Li2Ni3GaO6 (C2)

The starting structure is that of Li2Ni3AlO6 (C2), with Al replaced by Ga.

VASP relaxed the atoms and the lattice in PBE+U, with PBE PAW potentials (Li_sv, O, Ni_pv, Ga_d), a 520 eV cutoff, Gaussian smearing of 0.05 eV, U = 6.2 eV on Ni d and 5×5×3 k-points along the computed cell's own vectors. r2SCAN was run once at that geometry, with no U, from the same starting spins. The spins are collinear and spin–orbit coupling is left out, so no moment has an orbital part. An atom's moment is the part within a sphere round it, so the atoms' moments needn't add up to the cell's. In a test, such moments on V to Ni lay typically 0.2 to 0.4 μB from measured ordered moments. In a test, a search of spin orders like the one below ended with antiparallel spins for three in four known antiferromagnets, and with parallel ones for seven in eight ferromagnets.

Computing times, on virtual CPUs of a shared server
Method | k-points | Work | Runs | Total CPU time
PBE+U (VASP) | 5×5×3 | 1 cell of 24 atoms, relaxed | 12 | 9 h
r2SCAN (VASP) | 5×5×3 | 1 cell of 24 atoms, fixed geometry | 1 | 88 min
A total includes any relaxation, mostly from another method's geometry, and further runs for band edges, spin states, other properties or references, whose cells and meshes can differ.

In a metal, r2SCAN tends to overstate moments. The PBE+U formation energy is against the pure elements, each relaxed by the same method but with no U on Ni. It includes the fitted corrections of Wang et al. (2021) that the Materials Project uses: −0.687 eV for each O and −2.541 eV for each Ni. In a test on known compounds, such values lay typically 0.05 eV per atom from measured enthalpies, and over 0.18 in one case of ten. It doesn't show whether the crystal is stable against other compounds.

The crystal is monoclinic, C2 (No. 5), with a = 5.117 Å, b = 8.833 Å, c = 9.789 Å, β = 100.0°. These and the sites are of the conventional cell, and the computed one has 24 atoms.

Element | Site | Position | Spin moment in PBE+U (μB) | Spin moment in r2SCAN (μB)
Li | 4c | 0.2466, 0.3388, 0.7451 | 0.00 | 0.00
Li | 4c | 0.2528, 0.1570, 0.2546 | 0.00 | 0.00
O | 4c | 0.3706, 0.3454, 0.1115 | −0.03 | 0.06
O | 4c | 0.1429, 0.3368, 0.3812 | 0.01 | 0.09
O | 4c | 0.1105, 0.4941, 0.8768 | 0.05 | 0.13
O | 4c | 0.1181, 0.9967, 0.3801 | −0.01 | 0.07
O | 4c | 0.3853, 0.6596, 0.1127 | −0.03 | 0.06
O | 4c | 0.3707, 0.1684, 0.6196 | 0.03 | 0.12
Ni | 2b | 0, 0.5007, 1/2 | 1.69 | 1.49
Ni | 2a | 0, 0.0009, 0 | 1.28 | 0.95
Ni | 2a | 0, 0.6657, 0 | 1.75 | 1.62
Ni | 2b | 0, 0.1687, 1/2 | 1.70 | 1.52
Ni | 4c | 0.2475, 0.0020, 0.7479 | 1.74 | 1.58
Ga | 2a | 0, 0.3353, 0 | 0.01 | 0.00
Ga | 2b | 0, 0.8312, 1/2 | 0.01 | 0.01

Net spin moment of the 24-atom cell: PBE+U gives 10.00 μB, r2SCAN gives 10.00 μB
Formation energy: PBE+U gives −1.684 eV/atom
Volume: PBE+U gives 9.08 Å³ per atom

In PBE+U the state given has parallel spins, and no gap or one of under 0.1 eV. Its spins started with sizes of 1 μB on Ni. The crystal was first relaxed from a start with parallel spins, and two other patterns of signs were then tried at that geometry. The first state is the one given. The nearest other had antiparallel spins that don't cancel, with a net moment of 2.00 μB for this cell, and lay 8 meV per atom of Ni above it. So small a difference leaves the true order open. The relaxation kept the symmetry of the atoms and their starting spins. Any distortions of under 0.02 Å were then averaged out.